Monoclinic InGa2Al3Sb6 from first principles

The starting structure is that of GaSb (F-43m), with 1/2 of the Ga replaced by Al and 1/6 of the Ga replaced by In in one ordered arrangement.

VASP relaxed the cell in PBEsol, with PBE PAW potentials (Al, Ga_d, In_d, Sb), a 450 eV cutoff, Gaussian smearing of 0.02 eV. That geometry also served for the hybrid PBE0@PBE (GPAW). A copy was also relaxed with the machine-learned potential PET-OMat-S+D3(BJ).

Computing times, on virtual CPUs of a shared server
Method | k-points | One run
PBEsol (VASP) | 4×5×2 | not given
TPSS (VASP) | 4×5×2 | not given
PBE0@PBE (GPAW) | 2×3×1 | 81 s on 4 CPUs
PET-OMat-S+D3(BJ) | n/a | under 1 s on 1 CPU
One run is the wall time to compute the 12-atom cell from scratch, at fixed geometry with those k-points, plus any analysis of its bands, orbitals and charges, which differs between methods.

The PBE0@PBE k-mesh misses a band edge, which was reached by a step of 0.39 eV along the PBEsol bands.

Band gap (eV): PBEsol gives 0.56, PBE0@PBE gives 1.93
Formation energy (eV/atom): PBEsol gives −0.097, PET-OMat-S+D3(BJ) gives −0.056
Volume per atom (Å³): PBEsol gives 29.88, PET-OMat-S+D3(BJ) gives 29.93
Bulk modulus (GPa): PET-OMat-S+D3(BJ) gives 50

In PBEsol the gap is direct; the valence edge is mainly Sb p; the conduction edge is mainly Sb s and Ga s.

At 0 K, PET-OMat-S+D3(BJ) finds no imaginary vibration in a supercell of 48 atoms.

data_InGa2Al3Sb6
_symmetry_space_group_name_H-M 'Pm'
_symmetry_Int_Tables_number 6
_cell_length_a 6.173
_cell_length_b 4.401
_cell_length_c 13.199
_cell_angle_alpha 90
_cell_angle_beta 90.01
_cell_angle_gamma 90
loop_
_atom_site_label
_atom_site_fract_x
_atom_site_fract_y
_atom_site_fract_z
Al1 0.5007 0.5 0.1729
Al2 0.0002 0 0.6619
Al3 0.5012 0.5 0.8277
Ga1 0.9989 0 0.3382
Ga2 0.498 0.5 0.4987
In1 0.0003 0 0.0007
Sb1 0.2766 0.5 0.0002
Sb2 0.7452 0 0.1767
Sb3 0.243 0.5 0.3363
Sb4 0.7432 0 0.4992
Sb5 0.2474 0.5 0.663
Sb6 0.7454 0 0.8246